Nb3Mo2Ru (P4/mmm)

Nb3Mo2Ru was derived from V3Mo2Ru (P4/mmm) by replacing V by Nb.

Method
We optimised the atoms and lattice with plane-wave r2SCAN in our DFT code, keeping the symmetry. For comparison we relaxed it with PBEsol (our DFT code).

Computing times, on virtual CPUs of a shared AMD EPYC server
Method | k-points | One run
r2SCAN (our DFT code) | 12×12×4 | 45 s on 1 CPU
PBEsol (our DFT code) | 12×12×4 | 33 s on 1 CPU
MS0 (VASP) | 12×12×4 | not given
TPSS (VASP) | 12×12×4 | not given
HSE06 (our DFT code) | 10×10×3 | 38 s on 4 CPUs
PBEsol+DMFT (w2dynamics) | 14×14×4 | not given
One run is the wall time to compute the 6-atom cell from scratch, at fixed geometry with those k-points, plus any analysis of its bands, orbitals and charges, which differs between methods. DMFT's k-points and times are for primitive cells, which can have fewer atoms, and one run covers its bands and all the iterations of its loop.

The plasma energy is the unscreened one, from the bands' slopes on the Fermi surface, which was sampled on a fine grid of its own, and not on the k-mesh. It is not the plasmon's energy, which is shifted by transitions between bands. Among metals that have been measured, Drude fits to optical data mostly come within 10% of such values for simple and noble metals. They are up to about 40% lower for transition metals and their compounds, and lower still for strongly correlated ones. The mean over directions is a root mean square. The resistivity is only the part that phonons cause in a perfect, ordered crystal, by the Boltzmann equation with harmonic phonons and no thermal expansion. In tests, half of 74 compounds measured 1.1 to 2 times r2SCAN's value, or 1.2 to 2.1 times PBEsol's, in part from their defects. A quarter measured more, carbides often several times as much, and a few about a third less than was computed. The mean over directions is the inverse of the mean conductivity, and is near a polycrystal's value.

Structure
data_Nb3Mo2Ru
_symmetry_space_group_name_H-M 'P4/mmm'
_symmetry_Int_Tables_number 123
_cell_length_a 3.197
_cell_length_b 3.197
_cell_length_c 9.628
_cell_angle_alpha 90
_cell_angle_beta 90
_cell_angle_gamma 90
loop_
_atom_site_label
_atom_site_fract_x
_atom_site_fract_y
_atom_site_fract_z
Nb1 0 0 0
Nb2 0 0 0.3326
Mo1 0.5 0.5 0.1695
Ru1 0.5 0.5 0.5

Properties
Method | Formation energy (eV/atom) | Volume per atom (Å³) | Resistivity from phonons at 300 K (mean over directions), in μΩ cm | Drude plasma energy (mean over directions), in eV
r2SCAN | −0.217 | 16.40 | 15.2 | 5.70
PBEsol | −0.180 | 16.04 | 14.8 | 5.85

It has no band gap in r2SCAN, and the states at the Fermi level are mainly Mo d and Nb d. It has none in HSE06 either. Dynamical mean-field theory (PBEsol+DMFT in w2dynamics; U = 3.2 eV and J = 0.53 eV on Mo d; U = 3 eV and J = 0.48 eV on Nb d; U = 4.7 eV and J = 0.62 eV on Ru d) describes the paramagnet at 600 K. Such results depend on U and J. The paramagnet is a Fermi liquid. It has a mass enhancement of 1.1 and no large unscreened d moment.

Stability
At 0 K, r2SCAN finds no imaginary vibration in a supercell of 192 atoms.